Relaxed structures: Hf3SnSe8

Biaxial strain was applied to Hf3SnSe8 in the (0001) plane. Positive strain is tensile. The atoms and the rest of the lattice relaxed, so that the only stress is the imposed one.

Hf3SnSe8 (P-3m1), -0.8% biaxial strain in the (0001) plane, relaxed in PBE+D3(BJ):
{"group": "P-3m1", "cell": {"a": 7.475, "c": 6.099}, "sites": [["Hf", "3e", 0, 0.5, 0], ["Se", "2d", "1/3", "2/3", 0.7395], ["Se", "6i", 0.1704, 0.3408, 0.2625], ["Sn", "1a", 0, 0, 0]]}

Hf3SnSe8 (P-3m1), +0.8% biaxial strain in the (0001) plane, relaxed in PBE+D3(BJ):
{"group": "P-3m1", "cell": {"a": 7.596, "c": 6.027}, "sites": [["Hf", "3e", 0, 0.5, 0], ["Se", "2d", "1/3", "2/3", 0.2593], ["Se", "6i", 0.1706, 0.3412, 0.7392], ["Sn", "1a", 0, 0, 0]]}

Hf3SnSe8 (P-3m1), +1.6% biaxial strain in the (0001) plane, relaxed in PBE+D3(BJ):
{"group": "P-3m1", "cell": {"a": 7.656, "c": 5.993}, "sites": [["Hf", "3e", 0, 0.5, 0], ["Se", "2d", "1/3", "2/3", 0.2587], ["Se", "6i", 0.1707, 0.3414, 0.7401], ["Sn", "1a", 0, 0, 0]]}

Hf3SnSe8 (P-3m1), +1.6% biaxial strain in the (0001) plane, other dimensions held, relaxed in PBE+D3(BJ):
{"group": "P-3m1", "cell": {"a": 7.656, "c": 6.061}, "sites": [["Hf", "3e", 0, 0.5, 0], ["Se", "2d", "1/3", "2/3", 0.2561], ["Se", "6i", 0.1707, 0.3413, 0.7424], ["Sn", "1a", 0, 0, 0]]}
